Relaxed structures: TaNbO5

Biaxial strain was applied to TaNbO5 in the (001) plane. Positive strain is tensile. Indices refer to the conventional cell of the ordered crystal (Pmm2). The atoms and the rest of the lattice relaxed, so that the only stress is the imposed one.

TaNbO5 (Pmm2), -1% biaxial strain in the (001) plane, relaxed in PBE (VASP):
{"group": "Pmm2", "cell": {"a": 3.811, "b": 7.318, "c": 6.291}, "sites": [["Nb", "2g", 0, 0.2513, 0.9918], ["O", "1a", 0, 0, 0.1144], ["O", "1b", 0, 0.5, 0.8575], ["O", "1c", 0.5, 0, 0.428], ["O", "1d", 0.5, 0.5, 0.564], ["O", "2g", 0, 0.1684, 0.7084], ["O", "2g", 0, 0.2929, 0.3359], ["O", "2h", 0.5, 0.279, 0.0287], ["Ta", "1a", 0, 0, 0.4558], ["Ta", "1b", 0, 0.5, 0.525]]}

TaNbO5 (Pmm2), +1% biaxial strain in the (001) plane, relaxed in PBE (VASP):
{"group": "Pmm2", "cell": {"a": 3.888, "b": 7.466, "c": 6.204}, "sites": [["Nb", "2g", 0, 0.251, 0.9952], ["O", "1a", 0, 0, 0.1182], ["O", "1b", 0, 0.5, 0.8613], ["O", "1c", 0.5, 0, 0.4389], ["O", "1d", 0.5, 0.5, 0.5541], ["O", "2g", 0, 0.168, 0.7086], ["O", "2g", 0, 0.2961, 0.3344], ["O", "2h", 0.5, 0.2709, 0.0204], ["Ta", "1a", 0, 0, 0.4581], ["Ta", "1b", 0, 0.5, 0.5262]]}

TaNbO5 (Pmm2), +2% biaxial strain in the (001) plane, relaxed in PBE (VASP):
{"group": "Pmm2", "cell": {"a": 3.926, "b": 7.54, "c": 6.165}, "sites": [["Nb", "2g", 0, 0.2509, 0.9971], ["O", "1a", 0, 0, 0.1201], ["O", "1b", 0, 0.5, 0.8638], ["O", "1c", 0.5, 0, 0.4428], ["O", "1d", 0.5, 0.5, 0.551], ["O", "2g", 0, 0.1684, 0.708], ["O", "2g", 0, 0.2987, 0.3328], ["O", "2h", 0.5, 0.2668, 0.0166], ["Ta", "1a", 0, 0, 0.4605], ["Ta", "1b", 0, 0.5, 0.5268]]}

TaNbO5 (Pmm2), +2% biaxial strain in the (001) plane, other dimensions held, relaxed in PBE (VASP):
{"group": "Pmm2", "cell": {"a": 3.926, "b": 7.54, "c": 6.245}, "sites": [["Nb", "2g", 0, 0.2503, 0.9945], ["O", "1a", 0, 0, 0.1218], ["O", "1b", 0, 0.5, 0.8619], ["O", "1c", 0.5, 0, 0.4439], ["O", "1d", 0.5, 0.5, 0.5516], ["O", "2g", 0, 0.1671, 0.7097], ["O", "2g", 0, 0.2979, 0.3339], ["O", "2h", 0.5, 0.2666, 0.017], ["Ta", "1a", 0, 0, 0.4599], ["Ta", "1b", 0, 0.5, 0.5248]]}
